Relaxed structures: Si2GeSn

One point defect at a time was put into strained Si2GeSn: Si vacancy (next to 2 Si and 2 Sn); Sn-on-Si antisite (next to 2 Si and 2 Sn); Sn vacancy. The perfect cell has 32 atoms. Its lattice was held, and the atoms relaxed.

Si2GeSn (Pmm2), under +2% of biaxial strain in the (001) plane ({001} on the underlying tetragonal axes), relaxed in LDA (VASP):
{"group": "Pmm2", "cell": {"a": 4.104, "b": 4.13, "c": 5.647}, "sites": [["Ge", "1a", 0, 0, 0.525], ["Si", "1b", 0, 0.5, 0.754], ["Si", "1d", 0.5, 0.5, 0.9761], ["Sn", "1c", 0.5, 0, 0.2449]]}

A neutral Si vacancy (next to 2 Si and 2 Sn) in Si2GeSn (Pmm2), under +2% of biaxial strain in the (001) plane ({001} on the underlying tetragonal axes), 32-atom cell, relaxed in LDA (VASP):
{"group": "Fmm2", "cell": {"a": 16.415, "b": 16.52, "c": 11.294}, "sites": [["Ge", "16e", 0.12, 0.1227, 0.4934], ["Ge", "16e", 0.1249, 0.1226, 0.9811], ["Si", "4a", 0, 0, 0.2598], ["Si", "8b", 0.25, 0.25, 0.2626], ["Si", "8c", 0, 0.2431, 0.7604], ["Si", "8d", 0.1218, 0, 0.3743], ["Si", "8d", 0.1287, 0, 0.8576], ["Si", "8d", 0.2441, 0, 0.2615], ["Si", "16e", 0.1236, 0.2497, 0.3747], ["Sn", "8c", 0, 0.0998, 0.6497], ["Sn", "8c", 0, 0.1277, 0.1233], ["Sn", "16e", 0.2499, 0.1243, 0.6256]]}

A neutral Sn-on-Si antisite (next to 2 Si and 2 Sn) in Si2GeSn (Pmm2), under +2% of biaxial strain in the (001) plane ({001} on the underlying tetragonal axes), 32-atom cell, relaxed in LDA (VASP):
{"group": "Fmm2", "cell": {"a": 16.415, "b": 16.52, "c": 11.294}, "sites": [["Ge", "16e", 0.1263, 0.1258, 0.4854], ["Ge", "16e", 0.1266, 0.126, 0.9895], ["Si", "4a", 0, 0, 0.2618], ["Si", "8b", 0.25, 0.25, 0.2622], ["Si", "8c", 0, 0.2476, 0.2622], ["Si", "8d", 0.1233, 0, 0.373], ["Si", "8d", 0.1337, 0, 0.8802], ["Si", "8d", 0.2467, 0, 0.2623], ["Si", "16e", 0.1258, 0.2498, 0.872], ["Sn", "4a", 0, 0, 0.7609], ["Sn", "8c", 0, 0.1236, 0.1268], ["Sn", "8c", 0, 0.1332, 0.6195], ["Sn", "16e", 0.2492, 0.1255, 0.6292]]}

A neutral Sn vacancy in Si2GeSn (Pmm2), under +2% of biaxial strain in the (001) plane ({001} on the underlying tetragonal axes), 32-atom cell, relaxed in LDA (VASP):
{"group": "Fmm2", "cell": {"a": 16.415, "b": 16.52, "c": 11.294}, "sites": [["Ge", "8d", 0.0914, 0, 0.1099], ["Ge", "8d", 0.1353, 0, 0.6222], ["Ge", "16e", 0.1227, 0.2475, 0.1113], ["Si", "8c", 0, 0.0916, 0.3911], ["Si", "8c", 0, 0.1349, 0.8773], ["Si", "16e", 0.1224, 0.1241, 0.9928], ["Si", "16e", 0.1238, 0.122, 0.5025], ["Si", "16e", 0.2473, 0.1235, 0.3877], ["Sn", "4a", 0, 0, 0.7523], ["Sn", "8b", 0.25, 0.25, 0.2519], ["Sn", "8c", 0, 0.228, 0.2561], ["Sn", "8d", 0.2283, 0, 0.2505]]}
